Relaxed structures: Ti2CrN3

Biaxial strain was applied to Ti2CrN3 in the (001) plane. Positive strain is tensile. Indices refer to the conventional cell of the ordered crystal (Immm). On the cubic axes of the simpler crystal in which Ti and Cr aren't told apart, (001) is of the type {110}. The atoms and the rest of the lattice relaxed, so that the only stress is the imposed one.

Ti2CrN3 (Immm), -1.6% biaxial strain in the (001) plane, spin-polarized, relaxed in PBEsol (GPAW):
{"group": "Immm", "cell": {"a": 2.91, "b": 4.11, "c": 8.885}, "sites": [["Cr", "2a", 0, 0, 0], ["N", "2d", 0, 0.5, 0], ["N", "4j", 0, 0.5, 0.3358], ["Ti", "4i", 0, 0, 0.339]]}

Ti2CrN3 (Immm), -0.8% biaxial strain in the (001) plane, spin-polarized, relaxed in PBEsol (GPAW):
{"group": "Immm", "cell": {"a": 2.934, "b": 4.144, "c": 8.834}, "sites": [["Cr", "2a", 0, 0, 0], ["N", "2d", 0, 0.5, 0], ["N", "4j", 0, 0.5, 0.336], ["Ti", "4i", 0, 0, 0.3385]]}

Ti2CrN3 (Immm), +0.8% biaxial strain in the (001) plane, spin-polarized, relaxed in PBEsol (GPAW):
{"group": "Immm", "cell": {"a": 2.981, "b": 4.21, "c": 8.73}, "sites": [["Cr", "2a", 0, 0, 0], ["N", "2d", 0, 0.5, 0], ["N", "4j", 0, 0.5, 0.3363], ["Ti", "4i", 0, 0, 0.3371]]}

Ti2CrN3 (Immm), +1.6% biaxial strain in the (001) plane, spin-polarized, relaxed in PBEsol (GPAW):
{"group": "Immm", "cell": {"a": 3.005, "b": 4.244, "c": 8.681}, "sites": [["Cr", "2a", 0, 0, 0], ["N", "2d", 0, 0.5, 0], ["N", "4j", 0, 0.5, 0.3365], ["Ti", "4i", 0, 0, 0.3364]]}

Ti2CrN3 (Immm), +1.6% biaxial strain in the (001) plane, other dimensions held, spin-polarized, relaxed in PBEsol (GPAW):
{"group": "Immm", "cell": {"a": 3.005, "b": 4.244, "c": 8.782}, "sites": [["Cr", "2a", 0, 0, 0], ["N", "2d", 0, 0.5, 0], ["N", "4j", 0, 0.5, 0.3363], ["Ti", "4i", 0, 0, 0.3374]]}
